Relaxed structures from a DFT study of interstitial C in SiO2 (P3221)

They can include metastable forms and reference structures, such as a clean host or a free molecule. Learned potentials proposed many of the starting structures, and made any amorphous part.

A periodic cell (CO48Si24, charge +4), relaxed in r2SCAN:
73
Lattice="-4.9196 -8.521 0 -9.8392 0 0 0 0 -10.8317" pbc="T T T"
Si -1.237 -2.06 -10.811
Si -6.085 -2.181 -10.602
O -11.969 -6.793 -10.357
O -6.883 -5.781 -10.354
O -9.608 -1.83 -10.175
C -11.553 -8.098 -10.149
O -4.681 -1.895 -9.943
O -9.407 -6.086 -9.811
O -2.188 -2.713 -9.666
O -4.59 -6.717 -9.603
O -7.21 -2.693 -9.608
Si -6.124 -6.444 -9.074
O -10.917 -8.1 -9.017
Si -10.691 -6.401 -9.018
Si -8.68 -2.381 -8.992
Si -3.568 -2.435 -8.883
O -6.804 -7.826 -8.617
O -9.227 -3.72 -8.299
O -4.054 -3.813 -8.193
O -8.583 -1.204 -7.87
O -11.035 -5.551 -7.751
O -6.087 -5.442 -7.82
O -3.45 -1.27 -7.78
Si -7.502 -8.518 -7.336
Si -10.054 -4.361 -7.083
Si -5.121 -4.367 -7.112
O -8.438 -7.453 -6.57
O -6.007 -3.175 -6.5
O -11.028 -3.257 -6.433
Si -8.289 -0.638 -6.429
O -13.607 -7.612 -6.295
O -1.43 -0.549 -6.32
O -9.049 -4.987 -6.002
O -4.346 -5.073 -5.861
O -6.781 -0.773 -5.916
Si -1.138 -1.92 -5.555
Si -8.468 -6.368 -5.377
Si -13.403 -6.337 -5.329
Si -5.997 -2.079 -5.327
O -9.245 -1.65 -5.29
O -11.909 -5.977 -4.889
O -4.526 -1.75 -4.792
O -6.967 -6.168 -4.745
O -9.483 -6.85 -4.204
O -1.974 -2.106 -4.208
O -6.98 -2.566 -4.11
O -4.38 -6.91 -3.87
Si -8.505 -2.225 -3.804
Si -10.946 -6.476 -3.659
Si -3.491 -2.073 -3.589
Si -6.054 -6.465 -3.463
O -9.346 -3.475 -3.325
O -11.789 -7.742 -3.057
O -3.901 -3.482 -2.896
O -8.8 -0.951 -2.859
Si -13.336 -7.935 -2.72
O -6.46 -7.802 -2.705
O -10.885 -5.394 -2.466
O -5.862 -5.201 -2.508
O -3.586 -0.934 -2.461
Si -10.007 -4.127 -1.986
Si -4.914 -4.089 -1.808
Si -7.55 -8.439 -1.672
O -13.788 -7.41 -1.286
O -10.96 -3.086 -1.226
O -8.465 -7.235 -1.101
O -5.905 -2.977 -1.14
O -8.787 -4.598 -1.017
O -4.006 -4.845 -0.64
O -1.825 -0.649 -0.491
Si -8.337 -5.907 -0.207
Si -3.846 -6.34 -0.116
O -6.746 -0.517 -0.127

A periodic cell (CO48Si24), relaxed in r2SCAN:
73
Lattice="-4.9196 -8.521 0 -9.8392 0 0 0 0 -10.8317" pbc="T T T"
Si -6.08 -2.062 -10.795
O -6.985 -6.171 -10.337
O -11.948 -6.089 -10.274
O -4.6 -1.812 -10.205
O -9.439 -1.722 -10.207
O -4.527 -6.942 -9.733
O -9.481 -6.745 -9.676
O -2.082 -2.388 -9.712
O -7.04 -2.554 -9.585
Si -6.005 -6.674 -9.152
Si -10.958 -6.521 -9.067
Si -3.54 -2.229 -9.062
Si -8.51 -2.237 -8.985
O -6.582 -7.966 -8.378
O -11.457 -7.896 -8.387
O -3.934 -3.648 -8.396
O -9.131 -3.566 -8.335
O -10.969 -5.367 -7.941
C -6.098 -5.294 -7.893
O -3.566 -1.123 -7.887
O -8.423 -1.1 -7.838
O -7.259 -5.182 -7.515
Si -12.421 -8.455 -7.216
Si -7.568 -8.507 -7.21
Si -10.083 -4.234 -7.214
Si -4.865 -4.105 -7.158
O -8.534 -7.382 -6.578
O -13.364 -7.275 -6.637
O -11.046 -3.084 -6.615
O -5.744 -2.882 -6.596
O -9.302 -4.892 -5.96
O -4.006 -4.783 -5.97
O -1.742 -0.598 -6.017
O -6.608 -0.497 -5.988
Si -13.416 -6.233 -5.394
Si -8.591 -6.241 -5.425
Si -1.218 -2.001 -5.416
Si -6.032 -1.873 -5.375
O -7.109 -5.979 -4.828
O -9.581 -1.797 -4.799
O -11.975 -6.099 -4.706
O -4.646 -1.617 -4.599
O -7.097 -2.531 -4.353
O -4.656 -6.752 -4.312
O -9.489 -6.798 -4.195
O -2.2 -2.533 -4.248
Si -6.12 -6.524 -3.671
Si -8.542 -2.309 -3.672
Si -10.946 -6.578 -3.556
Si -3.624 -2.28 -3.539
O -6.653 -7.919 -3.055
O -9.041 -3.695 -3.018
O -4.184 -3.679 -2.964
O -11.418 -7.989 -2.933
O -6.043 -5.446 -2.466
O -8.436 -1.2 -2.499
O -10.907 -5.44 -2.4
O -3.463 -1.255 -2.308
Si -9.95 -4.277 -1.814
Si -5.106 -4.318 -1.798
Si -7.503 -0.075 -1.825
Si -2.572 -0.01 -1.817
O -13.36 -7.409 -1.269
O -8.496 -7.427 -1.204
O -10.839 -3.09 -1.174
O -6.036 -3.186 -1.125
O -8.987 -4.888 -0.664
O -1.538 -0.536 -0.683
O -4.168 -4.954 -0.64
O -6.647 -0.694 -0.602
Si -13.411 -6.339 -0.066
Si -8.499 -6.297 -0.048
Si -10.893 -1.937 -0.038

A periodic cell (CO48Si24, charge -2), relaxed in r2SCAN:
73
Lattice="-4.9196 -8.521 0 -9.8392 0 0 0 0 -10.8317" pbc="T T T"
Si -3.647 -6.31 -10.781
Si -6.063 -2.011 -10.825
Si -1.168 -1.984 -10.817
O -7.019 -6.195 -10.328
O -12.01 -6.047 -10.186
O -9.569 -1.674 -10.159
O -4.624 -1.836 -10.129
O -9.538 -6.804 -9.768
O -2.176 -2.573 -9.709
O -7.131 -2.434 -9.7
O -4.636 -6.829 -9.622
Si -10.954 -6.521 -9.059
Si -6.152 -6.635 -8.974
Si -3.616 -2.412 -8.982
Si -8.558 -2.184 -8.999
O -6.786 -8.125 -8.591
O -11.453 -7.903 -8.391
O -4.097 -3.833 -8.415
O -9.105 -3.538 -8.361
O -10.866 -5.378 -7.942
O -3.548 -1.353 -7.769
O -8.442 -1.062 -7.843
C -6.274 -5.57 -7.592
Si -2.666 -0.082 -7.259
Si -12.41 -8.445 -7.204
Si -5.104 -4.334 -7.187
Si -10.007 -4.224 -7.2
O -7.593 -5.378 -7.079
O -11.009 -3.043 -6.687
O -5.864 -2.973 -6.656
O -8.574 -7.563 -6.551
O -13.311 -7.264 -6.602
O -1.632 -0.58 -6.092
O -4.018 -4.728 -5.974
O -6.59 -0.542 -6.014
O -9.432 -4.814 -5.824
Si -8.371 -6.121 -5.708
Si -1.16 -1.986 -5.474
Si -6.014 -1.943 -5.453
Si -13.395 -6.164 -5.407
O -11.925 -6.018 -4.774
O -9.529 -1.796 -4.819
O -7.035 -6.009 -4.744
O -4.601 -1.717 -4.72
O -9.37 -6.744 -4.362
O -7.039 -2.508 -4.33
O -2.136 -2.501 -4.281
O -4.548 -6.726 -4.246
Si -10.792 -6.484 -3.713
Si -8.476 -2.22 -3.672
Si -6.036 -6.528 -3.639
Si -3.584 -2.28 -3.615
O -6.501 -7.93 -2.962
O -11.359 -7.818 -2.949
O -4.105 -3.653 -2.94
O -8.93 -3.551 -2.905
O -8.365 -1.034 -2.578
O -10.8 -5.34 -2.537
O -5.976 -5.429 -2.439
O -3.487 -1.182 -2.439
Si -12.343 -8.459 -1.855
Si -7.504 -8.515 -1.842
Si -5.052 -4.292 -1.788
Si -9.906 -4.225 -1.819
O -8.502 -7.379 -1.284
O -10.852 -3.09 -1.162
O -13.336 -7.398 -1.148
O -5.991 -3.145 -1.147
O -6.522 -0.632 -0.696
O -9.005 -4.877 -0.646
O -4.138 -4.92 -0.617
O -1.706 -0.614 -0.635
Si -8.499 -6.302 -0.069

A periodic cell (CO48Si24, charge -1, atomic moments summing to 0.5 μB), relaxed in r2SCAN:
73
Lattice="-4.9196 -8.521 0 -9.8392 0 0 0 0 -10.8317" pbc="T T T"
Si -6.083 -2.026 -10.828
O -7.032 -6.143 -10.3
O -12.002 -6.042 -10.212
O -4.626 -1.852 -10.162
O -9.548 -1.709 -10.174
O -4.614 -6.878 -9.702
O -9.529 -6.755 -9.711
O -7.109 -2.477 -9.667
O -2.156 -2.545 -9.703
Si -6.102 -6.666 -9.061
Si -10.978 -6.504 -9.054
Si -3.606 -2.379 -9.016
Si -8.553 -2.21 -9.001
O -6.721 -8.072 -8.5
O -11.478 -7.886 -8.388
O -4.07 -3.798 -8.403
O -9.105 -3.563 -8.343
O -10.948 -5.353 -7.934
O -8.452 -1.078 -7.852
O -3.565 -1.306 -7.812
C -6.21 -5.505 -7.669
Si -12.432 -8.453 -7.213
Si -10.067 -4.21 -7.212
Si -2.688 -0.073 -7.24
O -7.43 -5.484 -7.145
Si -5.008 -4.261 -7.142
O -8.605 -7.536 -6.564
O -13.354 -7.28 -6.603
O -11.041 -3.05 -6.645
O -5.831 -2.961 -6.624
O -1.682 -0.582 -6.062
O -6.603 -0.534 -6.02
O -9.337 -4.826 -5.927
O -4.02 -4.774 -5.939
Si -8.37 -6.147 -5.677
Si -13.377 -6.213 -5.375
Si -1.184 -1.978 -5.438
Si -6.021 -1.915 -5.426
O -11.898 -6.067 -4.776
O -6.987 -6.023 -4.798
O -9.545 -1.785 -4.816
O -4.609 -1.675 -4.697
O -9.341 -6.696 -4.336
O -7.058 -2.515 -4.34
O -4.544 -6.759 -4.226
O -2.157 -2.493 -4.249
Si -10.778 -6.509 -3.686
Si -8.493 -2.228 -3.671
Si -6.039 -6.546 -3.633
Si -3.607 -2.265 -3.584
O -11.306 -7.875 -2.958
O -6.554 -7.936 -2.977
O -4.149 -3.651 -2.957
O -8.963 -3.57 -2.931
O -8.365 -1.046 -2.579
O -10.817 -5.37 -2.512
O -5.994 -5.445 -2.442
O -3.508 -1.191 -2.387
Si -12.33 -8.477 -1.87
Si -7.517 -8.515 -1.817
Si -5.083 -4.29 -1.797
Si -9.927 -4.228 -1.823
O -13.304 -7.358 -1.229
O -8.503 -7.379 -1.234
O -6.033 -3.154 -1.155
O -10.875 -3.086 -1.181
O -6.562 -0.638 -0.665
O -9.017 -4.86 -0.642
O -4.16 -4.906 -0.621
O -1.679 -0.589 -0.622
Si -13.459 -6.303 -0.013
Si -8.52 -6.276 -0.048
Si -1.153 -1.982 -0.002

A periodic cell (CO48Si24, charge +1, atomic moments summing to 0.7 μB), relaxed in r2SCAN:
73
Lattice="-4.9196 -8.521 0 -9.8392 0 0 0 0 -10.8317" pbc="T T T"
Si -6.094 -2.067 -10.802
O -6.99 -6.151 -10.325
O -11.92 -6.07 -10.28
O -4.613 -1.81 -10.213
O -9.443 -1.725 -10.209
O -4.493 -6.878 -9.705
O -2.08 -2.399 -9.728
O -9.461 -6.712 -9.641
O -7.042 -2.586 -9.588
Si -5.998 -6.756 -9.235
Si -10.956 -6.513 -9.055
Si -3.535 -2.211 -9.094
Si -8.514 -2.25 -8.993
O -11.46 -7.896 -8.397
O -3.94 -3.642 -8.413
O -6.537 -7.942 -8.332
O -9.132 -3.582 -8.33
O -10.993 -5.367 -7.918
C -6.113 -5.27 -7.913
O -3.542 -1.115 -7.907
O -8.415 -1.118 -7.846
O -7.222 -5.127 -7.56
Si -12.414 -8.473 -7.227
Si -7.562 -8.515 -7.185
Si -10.1 -4.231 -7.206
Si -4.794 -4.038 -7.132
O -13.372 -7.309 -6.635
O -8.499 -7.342 -6.605
O -11.059 -3.086 -6.6
O -5.756 -2.897 -6.59
O -9.263 -4.888 -5.983
O -4.049 -4.847 -5.994
O -1.749 -0.602 -5.995
O -6.588 -0.502 -6.002
Si -13.426 -6.288 -5.384
Si -8.604 -6.245 -5.404
Si -1.21 -2.004 -5.394
Si -6.027 -1.863 -5.357
O -7.113 -5.976 -4.827
O -9.566 -1.798 -4.804
O -11.991 -6.098 -4.705
O -4.618 -1.627 -4.624
O -4.671 -6.779 -4.305
O -7.086 -2.524 -4.34
O -9.513 -6.815 -4.204
O -2.186 -2.537 -4.224
Si -6.13 -6.532 -3.66
Si -8.539 -2.311 -3.665
Si -10.966 -6.584 -3.549
Si -3.617 -2.282 -3.531
O -6.683 -7.923 -3.056
O -9.038 -3.708 -3.034
O -4.196 -3.682 -2.981
O -11.443 -7.993 -2.929
O -6.04 -5.46 -2.454
O -8.452 -1.208 -2.486
O -10.91 -5.445 -2.398
O -3.478 -1.26 -2.295
Si -9.954 -4.273 -1.828
Si -5.11 -4.314 -1.807
Si -7.521 -0.08 -1.815
Si -2.587 -0.014 -1.81
O -13.372 -7.408 -1.249
O -8.502 -7.426 -1.182
O -10.84 -3.076 -1.2
O -6.046 -3.187 -1.135
O -8.994 -4.875 -0.664
O -1.546 -0.521 -0.666
O -4.16 -4.931 -0.642
O -6.666 -0.694 -0.589
Si -13.376 -6.304 -0.082
Si -8.523 -6.283 -0.051
Si -10.89 -1.939 -0.055

A periodic cell (CO48Si24, charge +3, atomic moments summing to 0.7 μB), relaxed in r2SCAN:
73
Lattice="-4.9196 -8.521 0 -9.8392 0 0 0 0 -10.8317" pbc="T T T"
Si -1.213 -2.027 -10.79
Si -6.04 -2.035 -10.645
O -12.009 -6.591 -10.401
O -6.978 -5.816 -10.33
O -9.558 -1.841 -10.201
C -11.991 -8.221 -10.038
O -4.602 -1.861 -9.988
O -9.435 -6.416 -9.748
O -4.633 -6.657 -9.618
O -2.135 -2.665 -9.615
O -7.122 -2.618 -9.61
Si -10.857 -6.523 -9.092
Si -6.155 -6.44 -9.079
Si -8.617 -2.414 -9.031
O -11.322 -8.107 -8.855
Si -3.555 -2.413 -8.888
O -6.779 -7.837 -8.575
O -9.15 -3.812 -8.43
O -4.08 -3.788 -8.219
O -11.03 -5.552 -7.849
O -6.128 -5.417 -7.833
O -8.63 -1.317 -7.825
O -3.446 -1.282 -7.745
Si -2.554 -0.024 -7.306
Si -10.01 -4.418 -7.21
Si -5.135 -4.363 -7.138
O -8.39 -7.507 -6.492
O -10.928 -3.268 -6.536
O -6.008 -3.196 -6.459
Si -8.272 -0.668 -6.439
O -13.618 -7.652 -6.292
O -1.391 -0.599 -6.309
O -9.018 -5.015 -6.087
O -4.332 -5.093 -5.921
O -6.763 -0.785 -5.921
Si -10.915 -1.987 -5.585
Si -13.408 -6.353 -5.359
Si -8.441 -6.352 -5.378
Si -5.972 -2.078 -5.31
O -9.209 -1.679 -5.251
O -11.903 -6.004 -4.948
O -4.492 -1.757 -4.796
O -6.951 -6.124 -4.728
O -1.945 -2.23 -4.262
O -9.466 -6.78 -4.19
O -6.952 -2.519 -4.073
O -4.356 -6.871 -3.874
Si -10.949 -6.431 -3.686
Si -8.481 -2.198 -3.744
Si -3.446 -2.123 -3.611
Si -6.026 -6.432 -3.456
O -9.257 -3.46 -3.198
O -11.771 -7.698 -3.06
O -3.908 -3.509 -2.913
O -8.774 -0.899 -2.836
Si -13.31 -7.882 -2.674
O -6.411 -7.797 -2.728
O -10.956 -5.303 -2.541
O -5.874 -5.178 -2.482
O -3.481 -0.975 -2.494
Si -10.048 -4.119 -1.933
Si -4.928 -4.053 -1.786
Si -7.502 -8.438 -1.693
O -13.791 -7.294 -1.284
O -8.452 -7.245 -1.182
O -11.003 -3.043 -1.221
O -5.888 -2.897 -1.164
O -8.965 -4.683 -0.87
O -4.04 -4.758 -0.595
O -1.792 -0.611 -0.474
O -6.602 -0.458 -0.171
Si -3.781 -6.251 -0.07
Si -8.442 -6.019 -0.14

A periodic cell (CO48Si24, charge +4), relaxed in r2SCAN:
73
Lattice="-4.9196 -8.521 0 -9.8392 0 0 0 0 -10.8317" pbc="T T T"
Si -8.607 -6.2 -10.802
Si -6.032 -2.045 -10.767
O -11.955 -6.216 -10.175
O -7.182 -5.831 -10.16
O -4.727 -6.572 -10.034
O -4.661 -1.65 -10.038
Si -1.179 -0.85 -9.908
O -9.481 -1.251 -9.765
O -7.172 -2.545 -9.747
O -9.511 -6.791 -9.615
O -2.121 -2.037 -9.408
Si -6.067 -6.356 -9.161
Si -10.953 -6.599 -8.939
Si -8.501 -2.255 -8.898
Si -3.655 -2.07 -8.865
O -6.47 -8.018 -8.743
O -9.214 -3.623 -8.458
O -11.446 -7.991 -8.275
O -4.016 -3.543 -8.337
O -5.852 -5.393 -7.91
O -10.987 -5.441 -7.831
O -3.665 -0.906 -7.722
O -8.148 -1.431 -7.539
Si -7.435 -8.39 -7.299
Si -10.095 -4.227 -7.231
Si -4.976 -4.197 -7.22
Si -7.53 -0.021 -7.153
O -8.016 -6.976 -6.868
O -13.551 -7.446 -6.755
O -11.037 -3.071 -6.613
O -5.877 -2.988 -6.589
O -1.524 -0.493 -6.218
O -4.106 -4.872 -6.046
O -9.149 -4.791 -6.032
O -6.576 -0.377 -5.738
Si -3.73 -6.348 -5.541
Si -8.49 -6.168 -5.533
Si -1.147 -1.904 -5.505
Si -6.064 -2.016 -5.332
O -12.049 -6.398 -4.965
O -9.509 -1.736 -4.877
O -9.55 -7.14 -4.745
Si -11.065 -7.593 -4.564
O -7.24 -5.882 -4.559
O -4.697 -1.581 -4.615
O -4.743 -6.83 -4.396
O -7.129 -2.632 -4.296
O -2.16 -2.253 -4.297
Si -8.613 -2.345 -3.706
Si -6.114 -6.55 -3.613
Si -3.568 -2.079 -3.57
O -11.428 -8.26 -3.168
O -9.344 -3.694 -3.085
O -4.062 -3.562 -3.069
O -6.628 -7.919 -2.962
O -5.8 -5.5 -2.384
O -8.481 -1.358 -2.442
O -3.469 -1.157 -2.25
O -11.382 -5.411 -2.155
Si -4.992 -4.218 -1.962
Si -7.45 -0.224 -1.944
Si -10.053 -4.296 -1.83
Si -7.518 -8.421 -1.718
C -12.13 -4.583 -1.49
O -13.263 -7.526 -1.333
O -8.496 -7.24 -1.192
O -11.524 -3.486 -1.196
O -3.508 -4.924 -1.044
O -5.738 -3.303 -0.936
O -6.511 -0.76 -0.765
O -9.229 -4.816 -0.605
O -1.586 -0.27 -0.493
Si -13.293 -6.518 -0.121

A periodic cell (CO48Si24, charge +3, atomic moments summing to 0.7 μB), relaxed in r2SCAN:
73
Lattice="-4.9196 -8.521 0 -9.8392 0 0 0 0 -10.8317" pbc="T T T"
Si -8.6 -6.267 -10.794
Si -6.014 -2.074 -10.763
O -11.895 -6.117 -10.191
O -7.158 -5.922 -10.172
O -4.627 -1.663 -10.059
O -4.645 -6.509 -10.05
Si -1.151 -0.874 -9.921
O -9.454 -1.274 -9.788
O -7.125 -2.506 -9.679
O -9.491 -6.854 -9.584
O -2.093 -2.041 -9.378
Si -5.996 -6.361 -9.192
Si -10.948 -6.59 -8.961
Si -8.486 -2.244 -8.881
Si -3.636 -2.056 -8.867
O -6.392 -8.031 -8.735
O -9.19 -3.618 -8.446
O -11.521 -7.963 -8.309
O -4.005 -3.506 -8.289
O -5.842 -5.368 -7.947
O -10.935 -5.469 -7.81
O -3.651 -0.859 -7.756
O -8.195 -1.402 -7.516
Si -7.388 -8.394 -7.299
Si -12.492 -8.505 -7.155
Si -10.062 -4.241 -7.225
Si -4.998 -4.176 -7.211
O -7.94 -6.977 -6.84
O -13.603 -7.423 -6.741
O -11.036 -3.118 -6.603
O -5.905 -2.968 -6.583
O -1.538 -0.557 -6.2
O -4.157 -4.865 -6.024
O -9.09 -4.783 -6.04
O -6.606 -0.332 -5.756
Si -3.766 -6.336 -5.515
Si -8.46 -6.166 -5.523
Si -1.204 -1.975 -5.467
Si -6.094 -1.973 -5.335
O -12.074 -6.379 -4.977
O -9.564 -7.115 -4.779
O -9.6 -1.809 -4.783
O -4.719 -1.492 -4.658
Si -11.075 -7.557 -4.563
O -7.235 -5.888 -4.519
O -4.756 -6.83 -4.355
O -7.162 -2.567 -4.303
O -2.282 -2.366 -4.332
Si -6.13 -6.575 -3.558
Si -8.628 -2.356 -3.636
Si -3.674 -2.124 -3.583
O -11.408 -8.243 -3.172
O -4.408 -3.516 -3.16
O -6.668 -7.972 -2.978
O -9.197 -3.726 -2.965
O -8.495 -1.28 -2.444
O -5.833 -5.583 -2.294
O -11.306 -5.376 -2.265
O -3.484 -1.23 -2.251
C -12.161 -4.393 -1.87
Si -5.005 -4.285 -1.899
Si -7.427 -0.191 -1.933
Si -10.055 -4.33 -1.77
Si -7.533 -8.493 -1.72
O -13.185 -7.479 -1.302
O -11.407 -3.435 -1.252
O -8.515 -7.331 -1.17
O -3.524 -4.87 -1.116
O -5.769 -3.39 -0.849
O -6.483 -0.808 -0.795
O -9.188 -4.882 -0.568
O -1.577 -0.308 -0.503
Si -13.223 -6.352 -0.188

A periodic cell (CO108Si54, charge +2), relaxed in r2SCAN:
163
Lattice="7.3794 -4.2605 -10.8317 0 8.521 -10.8317 7.3794 4.2605 10.8317" pbc="T T T"
O 8.796 5.466 -17.346
O 5.724 3.62 -16.938
Si 6.23 2.252 -16.227
O 7.686 2.475 -15.577
O 7.689 6.047 -15.026
Si 6.192 6.276 -14.458
Si 8.675 1.981 -14.394
Si 11.241 6.164 -14.384
O 10.658 4.791 -13.796
O 5.655 4.917 -13.79
O 8.155 0.608 -13.721
O 6.197 7.451 -13.354
O 8.724 3.112 -13.238
O 11.424 7.185 -13.116
Si 7.167 0.014 -12.59
Si 4.716 4.294 -12.625
Si 9.669 4.259 -12.625
O 8.749 5.455 -12.06
O 6.23 1.161 -11.96
O 3.772 5.44 -11.994
O 5.643 3.667 -11.454
O 3.179 7.948 -11.477
O 8.069 7.925 -11.519
O 8.015 -0.668 -11.383
O 10.586 3.702 -11.417
O 13.071 8.137 -11.19
Si 8.606 6.548 -10.879
Si 6.16 2.287 -10.806
Si 11.141 2.305 -10.836
Si 3.703 6.563 -10.834
Si 13.571 6.494 -10.745
O 7.628 2.491 -10.156
O 5.158 6.805 -10.196
O 10.049 6.803 -10.185
O 7.591 -2.903 -9.962
O 10.137 1.782 -9.679
O 7.607 5.997 -9.738
O 12.465 5.982 -9.725
O 2.688 6.075 -9.672
O 5.163 1.779 -9.627
Si 6.168 6.262 -9.06
Si 8.692 2.032 -9.048
Si 3.705 2.061 -8.975
Si 11.006 6.197 -9.036
Si 1.281 6.276 -8.931
O 13.021 8.84 -8.558
O 8.236 0.591 -8.386
O 10.499 4.801 -8.437
O 5.614 4.88 -8.436
O 8.135 9.108 -8.417
O 3.216 9.098 -8.347
O 5.091 -1.196 -8.119
O 6.272 7.343 -7.867
O 8.705 3.056 -7.799
O 11.12 7.247 -7.812
O 1.345 7.379 -7.753
C 6.053 -0.785 -7.715
O 3.833 3.104 -7.749
Si 12.111 8.388 -7.266
Si 9.641 4.229 -7.187
Si 4.729 4.329 -7.204
Si 7.203 8.498 -7.244
Si 2.307 8.528 -7.146
Si 7.517 0.276 -7.016
O 11.266 9.63 -6.688
O 3.781 5.47 -6.582
O 6.268 9.658 -6.625
O 11.144 1.102 -6.54
O 6.5 1.363 -6.489
O 8.719 5.375 -6.533
O 13.644 5.379 -6.544
O 3.241 -0.676 -6.12
O 10.629 3.631 -6.059
O 8.148 7.904 -6.076
O 0.757 3.612 -6.033
O 5.727 3.824 -6.027
O 3.227 7.945 -5.961
O 8.264 -0.59 -5.948
Si 3.768 -2.064 -5.486
Si 1.287 2.24 -5.379
Si 11.121 2.246 -5.396
Si 3.748 6.539 -5.365
Si 8.671 6.537 -5.401
Si 8.761 -2.008 -5.292
Si 6.283 2.505 -5.322
O 5.258 -1.814 -4.892
O 12.588 2.43 -4.76
O 2.758 2.486 -4.769
O 5.22 6.768 -4.755
O 10.149 6.778 -4.802
O 7.726 2.741 -4.67
O 10.193 -1.728 -4.618
O 5.263 1.884 -4.257
O 10.17 10.208 -4.313
O 10.118 1.794 -4.207
O 2.759 6.008 -4.201
O 7.691 6.086 -4.195
O 12.597 6.065 -4.223
O 5.289 10.225 -4.248
Si 8.715 10.503 -3.67
Si 3.79 2.039 -3.614
Si 13.597 2.011 -3.579
Si 6.22 6.312 -3.575
Si 11.126 6.296 -3.611
Si 8.682 2.088 -3.532
O 3.384 0.593 -3.023
O 8.085 0.69 -2.995
O 10.597 4.909 -2.972
O 8.185 9.156 -2.965
O 5.723 4.919 -2.925
O 13.102 0.637 -2.843
O 8.807 11.663 -2.549
O 3.814 3.156 -2.447
O 13.609 3.153 -2.443
O 11.164 7.412 -2.442
O 6.251 7.466 -2.429
O 8.774 3.134 -2.308
Si 2.371 0.018 -1.91
Si 12.071 0.025 -1.795
Si 7.139 0.051 -1.842
Si 4.739 4.309 -1.797
Si 9.707 4.331 -1.761
Si 7.222 8.59 -1.808
O 1.451 1.24 -1.386
O 10.944 1.042 -1.281
O 6.212 1.196 -1.193
O 3.798 5.473 -1.193
O 6.336 9.846 -1.214
O 8.808 5.488 -1.105
O 5.628 3.692 -0.597
O 10.686 3.668 -0.641
O 8.079 7.978 -0.583
Si 1.264 2.183 -0.094
Si 10.999 2.191 -0.118
Si 6.145 2.287 -0.002
Si 8.654 6.604 0.054
O 12.562 2.102 0.338
O 7.606 2.499 0.645
O 5.217 6.786 0.644
O 2.61 2.446 0.728
O 10.095 6.9 0.721
O 7.578 11.094 0.799
Si 13.454 0.875 0.85
O 5.128 1.758 1.136
O 10.076 1.768 1.12
O 7.66 6.039 1.195
Si 3.695 1.971 1.834
Si 8.615 1.989 1.791
Si 6.191 6.257 1.824
O 5.643 4.878 2.456
O 10.534 4.926 2.455
O 8.129 9.134 2.479
O 3.783 3.1 2.989
O 8.709 3.099 2.957
O 6.248 7.368 2.997
Si 4.727 4.245 3.627
Si 9.625 4.247 3.613
Si 7.197 8.495 3.645
O 8.699 5.352 4.318
O 5.671 3.626 4.788
Si 6.24 2.239 5.383
O 7.716 2.47 5.99
O 7.677 6.018 6.639
